Relaxed structures: TiRu

The amount of Sc in TiRu was varied, by putting it in place of one Ru atom in cells of 32, 16 and 8 atoms. In each cell the atoms and the lattice relaxed.

TiRu (Pm-3m), relaxed in revTPSS (VASP):
{"group": "Pm-3m", "cell": {"a": 3.058}, "sites": [["Ru", "1b", 0.5, 0.5, 0.5], ["Ti", "1a", 0, 0, 0]]}

TiRu (Pm-3m), relaxed in optB88-vdW (SIESTA):
{"group": "Pm-3m", "cell": {"a": 3.081}, "sites": [["Ru", "1b", 0.5, 0.5, 0.5], ["Ti", "1a", 0, 0, 0]]}

Sc substituting for Ru in TiRu (Pm-3m), 6.25% Sc, relaxed in r2SCAN (our DFT code):
{"group": "Fm-3m", "cell": {"a": 12.336}, "sites": [["Ru", "4a", 0, 0, 0], ["Ru", "8c", 0.25, 0.25, 0.25], ["Ru", "24d", 0, 0.25, 0.25], ["Ru", "24e", 0, 0, 0.251], ["Sc", "4b", 0, 0, 0.5], ["Ti", "32f", 0.1235, 0.1235, 0.1235], ["Ti", "32f", 0.129, 0.129, 0.371]]}

Sc substituting for Ru in TiRu (Pm-3m), 6.25% Sc, relaxed in PBEsol (our DFT code):
{"group": "Fm-3m", "cell": {"a": 12.248}, "sites": [["Ru", "4a", 0, 0, 0], ["Ru", "8c", 0.25, 0.25, 0.25], ["Ru", "24d", 0, 0.25, 0.25], ["Ru", "24e", 0, 0, 0.2506], ["Sc", "4b", 0, 0, 0.5], ["Ti", "32f", 0.1236, 0.1236, 0.1236], ["Ti", "32f", 0.1286, 0.1286, 0.3714]]}

Sc substituting for Ru in TiRu (Pm-3m), 6.25% Sc, relaxed in HSE06 (our DFT code):
{"group": "Fm-3m", "cell": {"a": 12.295}, "sites": [["Ru", "4a", 0, 0, 0], ["Ru", "8c", 0.25, 0.25, 0.25], ["Ru", "24d", 0, 0.25, 0.25], ["Ru", "24e", 0, 0, 0.251], ["Sc", "4b", 0, 0, 0.5], ["Ti", "32f", 0.1235, 0.1235, 0.1235], ["Ti", "32f", 0.1292, 0.1292, 0.3708]]}

Sc substituting for Ru in TiRu (Pm-3m), 12.5% Sc, relaxed in r2SCAN (our DFT code):
{"group": "Pm-3m", "cell": {"a": 6.198}, "sites": [["Ru", "1b", 0.5, 0.5, 0.5], ["Ru", "3c", 0, 0.5, 0.5], ["Ru", "3d", 0, 0, 0.5], ["Sc", "1a", 0, 0, 0], ["Ti", "8g", 0.2549, 0.2549, 0.2549]]}

Sc substituting for Ru in TiRu (Pm-3m), 12.5% Sc, relaxed in PBEsol (our DFT code):
{"group": "Pm-3m", "cell": {"a": 6.151}, "sites": [["Ru", "1b", 0.5, 0.5, 0.5], ["Ru", "3c", 0, 0.5, 0.5], ["Ru", "3d", 0, 0, 0.5], ["Sc", "1a", 0, 0, 0], ["Ti", "8g", 0.2546, 0.2546, 0.2546]]}

Sc substituting for Ru in TiRu (Pm-3m), 12.5% Sc, relaxed in HSE06 (our DFT code):
{"group": "Pm-3m", "cell": {"a": 6.183}, "sites": [["Ru", "1b", 0.5, 0.5, 0.5], ["Ru", "3c", 0, 0.5, 0.5], ["Ru", "3d", 0, 0, 0.5], ["Sc", "1a", 0, 0, 0], ["Ti", "8g", 0.2553, 0.2553, 0.2553]]}

Sc substituting for Ru in TiRu (Pm-3m), 25% Sc, relaxed in r2SCAN (our DFT code):
{"group": "Im-3m", "cell": {"a": 6.262}, "sites": [["Ru", "6b", 0, 0, 0.5], ["Sc", "2a", 0, 0, 0], ["Ti", "8c", 0.25, 0.25, 0.25]]}

Sc substituting for Ru in TiRu (Pm-3m), 25% Sc, relaxed in PBEsol (our DFT code):
{"group": "Im-3m", "cell": {"a": 6.208}, "sites": [["Ru", "6b", 0, 0, 0.5], ["Sc", "2a", 0, 0, 0], ["Ti", "8c", 0.25, 0.25, 0.25]]}

Sc substituting for Ru in TiRu (Pm-3m), 25% Sc, relaxed in revTPSS (VASP):
{"group": "Im-3m", "cell": {"a": 6.238}, "sites": [["Ru", "6b", 0, 0, 0.5], ["Sc", "2a", 0, 0, 0], ["Ti", "8c", 0.25, 0.25, 0.25]]}

Sc substituting for Ru in TiRu (Pm-3m), 25% Sc, relaxed in HSE06 (our DFT code):
{"group": "Im-3m", "cell": {"a": 6.25}, "sites": [["Ru", "6b", 0, 0, 0.5], ["Sc", "2a", 0, 0, 0], ["Ti", "8c", 0.25, 0.25, 0.25]]}

Sc substituting for Ru in TiRu (Pm-3m), 25% Sc, relaxed in optB88-vdW (SIESTA):
{"group": "Im-3m", "cell": {"a": 6.277}, "sites": [["Ru", "6b", 0, 0, 0.5], ["Sc", "2a", 0, 0, 0], ["Ti", "8c", 0.25, 0.25, 0.25]]}
